Relaxed structures: Ge3SiO8

In Ge3SiO8, every Si atom was replaced by Ti, Sn or Hf. Each began in the structure of Ge3SiO8, and the atoms and the lattice relaxed within its symmetry.

Ge3HfO8 (C2/m), relaxed in PBE (VASP):
{"group": "C2/m", "cell": {"a": 9.1, "b": 6.034, "c": 4.582, "beta": 91.03}, "sites": [["Ge", "2b", 0, 0.5, 0], ["Ge", "4f", 0.25, 0.25, 0.5], ["Hf", "2a", 0, 0, 0], ["O", "4i", 0.1529, 0, 0.6666], ["O", "4i", 0.1578, 0.5, 0.7088], ["O", "8j", 0.1001, 0.2663, 0.2009]]}

Ge3TiO8 (C2/m), held on the lattice of Ge3SiO8, relaxed in PBE (VASP):
{"group": "C2/m", "cell": {"a": 8.825, "b": 5.712, "c": 4.428, "beta": 90.22}, "sites": [["Ge", "2b", 0, 0.5, 0], ["Ge", "4f", 0.25, 0.25, 0.5], ["O", "4i", 0.1517, 0.5, 0.2997], ["O", "4i", 0.1522, 0, 0.3163], ["O", "8j", 0.1002, 0.2547, 0.8031], ["Ti", "2a", 0, 0, 0]]}
